Relaxed structures: InNbO4

One point defect at a time was put into InNbO4: In-on-Nb antisite; In vacancy. The perfect cell has 24 atoms. Its lattice was held, and the atoms relaxed.

A neutral In-on-Nb antisite in InNbO4 (P2/c), 24-atom cell, spin-polarized, relaxed in r2SCAN (VASP):
24
Lattice="-4.777 0 -5.1505 4.947 0 -5.1644 4.862 -5.8035 -0.007" pbc="T T T"
Nb 4.943 -4.767 -9.004
In 2.58 -1.765 -9.029
O 1.382 -3.54 -8.245
O 1.166 -0.592 -8.025
O 3.941 -5.228 -7.383
O 3.683 -2.378 -7.305
In 2.507 -4.033 -6.421
Nb 0.106 -1.054 -6.447
O 1.429 -2.214 -5.737
O 6.254 -2.378 -5.603
O 5.996 -5.228 -5.524
O 1.209 -5.215 -5.344
O -0.953 -0.592 -4.869
O 3.73 -3.546 -4.684
O 3.831 -0.513 -4.735
O -1.169 -3.54 -4.649
Nb 4.994 -4.767 -3.904
In 2.495 -1.859 -3.872
O 1.259 -3.546 -3.059
O 1.158 -0.513 -3.008
O 3.781 -5.215 -2.399
O 3.56 -2.214 -2.006
In 2.482 -4.033 -1.323
In 0.021 -0.912 -1.289

A neutral In-on-Nb antisite in InNbO4 (P2/c), 24-atom cell, spin-polarized, relaxed in PBEsol (VASP):
24
Lattice="-4.7666 0 -5.1384 4.9347 0 -5.1509 4.8506 -5.7973 -0.0062" pbc="T T T"
Nb 4.981 -4.737 -8.966
In 2.572 -1.794 -9.006
O 1.349 -3.565 -8.206
O 1.162 -0.569 -8.011
O 3.921 -5.234 -7.377
O 3.667 -2.385 -7.33
In 2.502 -3.974 -6.434
Nb 0.105 -1.043 -6.431
O 1.371 -2.214 -5.676
O 5.991 -5.234 -5.497
O 6.244 -2.385 -5.544
O 1.188 -5.208 -5.353
O -0.952 -0.569 -4.851
O -1.139 -3.565 -4.656
O 3.665 -3.547 -4.667
O 3.828 -0.505 -4.716
Nb 4.93 -4.737 -3.908
In 2.488 -1.851 -3.862
O 1.312 -3.547 -3.056
O 1.148 -0.505 -3.007
O 3.788 -5.208 -2.37
O 3.606 -2.214 -2.047
In 2.474 -3.974 -1.289
In 0.021 -1.003 -1.286

A neutral In vacancy in InNbO4 (P2/c), 24-atom cell, spin-polarized, relaxed in r2SCAN (VASP):
23
Lattice="-4.777 0 -5.1505 4.947 0 -5.1644 4.862 -5.8035 -0.007" pbc="T T T"
Nb 4.82 -4.902 -9.012
In 2.608 -1.849 -9.044
O 1.414 -3.57 -8.235
O 1.209 -0.546 -8.051
O 3.842 -5.228 -7.385
O 3.652 -2.192 -7.187
In 2.457 -3.939 -6.424
Nb 0.137 -1.04 -6.419
O 0.998 -5.214 -5.559
O 6.026 -5.181 -5.56
O 1.363 -2.201 -5.588
O 6.164 -2.222 -5.573
O 3.815 -0.646 -4.793
O -0.957 -0.537 -4.808
O 3.644 -3.598 -4.673
O -1.04 -3.466 -4.454
Nb 5.076 -4.698 -4.109
In 2.479 -1.966 -3.751
O 1.137 -3.554 -3.159
O 0.991 -0.569 -2.876
O 4.035 -5.241 -2.279
O 3.707 -2.129 -2.088
Nb 0.009 -1.146 -1.183

A neutral In vacancy in InNbO4 (P2/c), 24-atom cell, spin-polarized, relaxed in PBEsol (VASP):
23
Lattice="-4.7666 0 -5.1384 4.9347 0 -5.1509 4.8506 -5.7973 -0.0062" pbc="T T T"
Nb 4.9 -4.891 -8.952
In 2.583 -1.853 -9.02
O 1.416 -3.566 -8.218
O 1.203 -0.552 -8.024
O 3.851 -5.227 -7.354
O 3.642 -2.202 -7.171
In 2.459 -3.946 -6.407
Nb 0.125 -1.031 -6.377
O 1.369 -2.2 -5.597
O 6.143 -2.191 -5.576
O 1.03 -5.221 -5.508
O 5.976 -5.201 -5.522
O -0.979 -0.552 -4.8
O 3.802 -0.608 -4.784
O 3.632 -3.584 -4.651
O -1.047 -3.469 -4.457
Nb 5.029 -4.701 -4.05
In 2.465 -1.947 -3.744
O 1.117 -3.522 -3.206
O 1.021 -0.557 -2.859
O 4.01 -5.31 -2.348
O 3.704 -2.127 -2.092
Nb -0.019 -1.108 -1.183
